Relaxed structures: WMoS2Se2

In WMoS2Se2, one S atom in 8 was replaced by P, As or Br. All runs used one cell of 24 atoms, in which the atoms and the lattice relaxed.

P substituting for S in WMoS2Se2 (P-6m2), 1 in 8, relaxed in PBE+D3(BJ) (VASP):
{"group": "P3m1", "cell": {"a": 6.446, "c": 12.247}, "sites": [["Mo", "1a", 0, 0, 0.9979], ["Mo", "3d", 0.0004, 0.5002, 0.9972], ["P", "1a", 0, 0, 0.6306], ["S", "1a", 0, 0, 0.3759], ["S", "3d", 0.0008, 0.5004, 0.6278], ["S", "3d", 0.5013, 0.0027, 0.3762], ["Se", "1c", "2/3", "1/3", 0.1356], ["Se", "1c", "2/3", "1/3", 0.8597], ["Se", "3d", 0.1657, 0.3314, 0.8592], ["Se", "3d", 0.1669, 0.3338, 0.1361], ["W", "1c", "2/3", "1/3", 0.5029], ["W", "3d", 0.1662, 0.3325, 0.5025]]}

Br substituting for S in WMoS2Se2 (P-6m2), 1 in 8, relaxed in PBE+D3(BJ) (VASP):
{"group": "P3m1", "cell": {"a": 6.437, "c": 12.53}, "sites": [["Br", "1a", 0, 0, 0.6433], ["Mo", "1a", 0, 0, 0.0009], ["Mo", "3d", 0.5004, 0.0007, 0.0014], ["S", "1a", 0, 0, 0.3769], ["S", "3d", 0.0017, 0.5008, 0.3717], ["S", "3d", 0.5004, 0.0008, 0.6212], ["Se", "1c", "2/3", "1/3", 0.1372], ["Se", "1c", "2/3", "1/3", 0.8652], ["Se", "3d", 0.1664, 0.3329, 0.1368], ["Se", "3d", 0.1673, 0.3346, 0.8659], ["W", "1c", "2/3", "1/3", 0.4967], ["W", "3d", 0.1705, 0.341, 0.4962]]}
